Relaxed structures: LuYIn4Ga2

Biaxial strain was applied to LuYIn4Ga2 in the (001) plane. Positive strain is tensile. Indices refer to the conventional cell of the ordered crystal (Pmm2). On the tetragonal axes of the simpler crystal in which Ga and In aren't told apart, (001) is of the type {001}. The atoms and the rest of the lattice relaxed, so that the only stress is the imposed one.

LuYIn4Ga2 (Pmm2), +1% biaxial strain in the (001) plane, relaxed in PBEsol (GPAW):
{"group": "Pmm2", "cell": {"a": 4.414, "b": 4.494, "c": 8.838}, "sites": [["Ga", "1c", 0.5, 0, 0.2504], ["Ga", "1d", 0.5, 0.5, 0.4916], ["In", "1b", 0, 0.5, 0.252], ["In", "1b", 0, 0.5, 0.7484], ["In", "1c", 0.5, 0, 0.7494], ["In", "1d", 0.5, 0.5, 0.0068], ["Lu", "1a", 0, 0, 0.009], ["Y", "1a", 0, 0, 0.4924]]}

LuYIn4Ga2 (Pmm2), +2% biaxial strain in the (001) plane, relaxed in PBEsol (GPAW):
{"group": "Pmm2", "cell": {"a": 4.458, "b": 4.539, "c": 8.768}, "sites": [["Ga", "1c", 0.5, 0, 0.2502], ["Ga", "1d", 0.5, 0.5, 0.4917], ["In", "1b", 0, 0.5, 0.2519], ["In", "1b", 0, 0.5, 0.7485], ["In", "1c", 0.5, 0, 0.7494], ["In", "1d", 0.5, 0.5, 0.0069], ["Lu", "1a", 0, 0, 0.0091], ["Y", "1a", 0, 0, 0.4923]]}

LuYIn4Ga2 (Pmm2), +3% biaxial strain in the (001) plane, relaxed in PBEsol (GPAW):
{"group": "Pmm2", "cell": {"a": 4.501, "b": 4.583, "c": 8.702}, "sites": [["Ga", "1c", 0.5, 0, 0.2501], ["Ga", "1d", 0.5, 0.5, 0.4916], ["In", "1b", 0, 0.5, 0.2518], ["In", "1b", 0, 0.5, 0.7486], ["In", "1c", 0.5, 0, 0.7495], ["In", "1d", 0.5, 0.5, 0.007], ["Lu", "1a", 0, 0, 0.0091], ["Y", "1a", 0, 0, 0.4923]]}

LuYIn4Ga2 (Pmm2), +3% biaxial strain in the (001) plane, other dimensions held, relaxed in PBEsol (GPAW):
{"group": "Pmm2", "cell": {"a": 4.501, "b": 4.583, "c": 8.906}, "sites": [["Ga", "1c", 0.5, 0, 0.2501], ["Ga", "1d", 0.5, 0.5, 0.4914], ["In", "1b", 0, 0.5, 0.2518], ["In", "1b", 0, 0.5, 0.7487], ["In", "1c", 0.5, 0, 0.7496], ["In", "1d", 0.5, 0.5, 0.0069], ["Lu", "1a", 0, 0, 0.0093], ["Y", "1a", 0, 0, 0.4922]]}
